Relaxed structures: KRhTe2

In KRhTe2, every K atom was replaced by Li, Na, Rb or Cs. Each began in the structure of KRhTe2, and the atoms and the lattice relaxed within its symmetry.

KRhTe2 (R-3m), relaxed in HSE06 (our DFT code):
{"group": "R-3m", "cell": {"a": 4.081, "c": 23.278}, "sites": [["K", "3a", 0, 0, 0], ["Rh", "3b", 0, 0, 0.5], ["Te", "6c", 0, 0, 0.2219]]}

KRhTe2 (R-3m), relaxed in BEEF-vdW (VASP):
{"group": "R-3m", "cell": {"a": 4.172, "c": 23.427}, "sites": [["K", "3a", 0, 0, 0], ["Rh", "3b", 0, 0, 0.5], ["Te", "6c", 0, 0, 0.2221]]}

LiRhTe2 (R-3m), relaxed in HSE06 (our DFT code):
{"group": "R-3m", "cell": {"a": 3.97, "c": 20.013}, "sites": [["Li", "3a", 0, 0, 0], ["Rh", "3b", 0, 0, 0.5], ["Te", "6c", 0, 0, 0.2348]]}

LiRhTe2 (R-3m), relaxed in PBEsol (our DFT code):
{"group": "R-3m", "cell": {"a": 3.985, "c": 19.352}, "sites": [["Li", "3a", 0, 0, 0], ["Rh", "3b", 0, 0, 0.5], ["Te", "6c", 0, 0, 0.2356]]}

LiRhTe2 (R-3m), relaxed in r2SCAN (our DFT code):
{"group": "R-3m", "cell": {"a": 3.999, "c": 19.989}, "sites": [["Li", "3a", 0, 0, 0], ["Rh", "3b", 0, 0, 0.5], ["Te", "6c", 0, 0, 0.2353]]}

LiRhTe2 (R-3m), relaxed in PBEsol0 (our DFT code):
{"group": "R-3m", "cell": {"a": 3.934, "c": 19.84}, "sites": [["Li", "3a", 0, 0, 0], ["Rh", "3b", 0, 0, 0.5], ["Te", "6c", 0, 0, 0.2347]]}

NaRhTe2 (R-3m), relaxed in HSE06 (our DFT code):
{"group": "R-3m", "cell": {"a": 4.013, "c": 21.732}, "sites": [["Na", "3a", 0, 0, 0], ["Rh", "3b", 0, 0, 0.5], ["Te", "6c", 0, 0, 0.2278]]}

NaRhTe2 (R-3m), relaxed in PBEsol0 (our DFT code):
{"group": "R-3m", "cell": {"a": 3.974, "c": 21.561}, "sites": [["Na", "3a", 0, 0, 0], ["Rh", "3b", 0, 0, 0.5], ["Te", "6c", 0, 0, 0.2278]]}

RbRhTe2 (R-3m), relaxed in HSE06 (our DFT code):
{"group": "R-3m", "cell": {"a": 4.106, "c": 24.018}, "sites": [["Rb", "3a", 0, 0, 0], ["Rh", "3b", 0, 0, 0.5], ["Te", "6c", 0, 0, 0.2196]]}

RbRhTe2 (R-3m), relaxed in PBEsol0 (our DFT code):
{"group": "R-3m", "cell": {"a": 4.062, "c": 23.657}, "sites": [["Rb", "3a", 0, 0, 0], ["Rh", "3b", 0, 0, 0.5], ["Te", "6c", 0, 0, 0.2201]]}

CsRhTe2 (R-3m), relaxed in HSE06 (our DFT code):
{"group": "R-3m", "cell": {"a": 4.138, "c": 24.802}, "sites": [["Cs", "3a", 0, 0, 0], ["Rh", "3b", 0, 0, 0.5], ["Te", "6c", 0, 0, 0.2173]]}

CsRhTe2 (R-3m), relaxed in BEEF-vdW (VASP):
{"group": "R-3m", "cell": {"a": 4.236, "c": 24.975}, "sites": [["Cs", "3a", 0, 0, 0], ["Rh", "3b", 0, 0, 0.5], ["Te", "6c", 0, 0, 0.2172]]}

CsRhTe2 (R-3m), relaxed in PBEsol0 (our DFT code):
{"group": "R-3m", "cell": {"a": 4.092, "c": 24.397}, "sites": [["Cs", "3a", 0, 0, 0], ["Rh", "3b", 0, 0, 0.5], ["Te", "6c", 0, 0, 0.2177]]}

RbRhTe2 (R-3m), held on the lattice of KRhTe2, relaxed in HSE06 (our DFT code):
{"group": "R-3m", "cell": {"a": 4.081, "c": 23.277}, "sites": [["Rb", "3a", 0, 0, 0], ["Rh", "3b", 0, 0, 0.5], ["Te", "6c", 0, 0, 0.221]]}

RbRhTe2 (R-3m), held on the lattice of KRhTe2, relaxed in PBEsol0 (our DFT code):
{"group": "R-3m", "cell": {"a": 4.039, "c": 22.969}, "sites": [["Rb", "3a", 0, 0, 0], ["Rh", "3b", 0, 0, 0.5], ["Te", "6c", 0, 0, 0.2213]]}
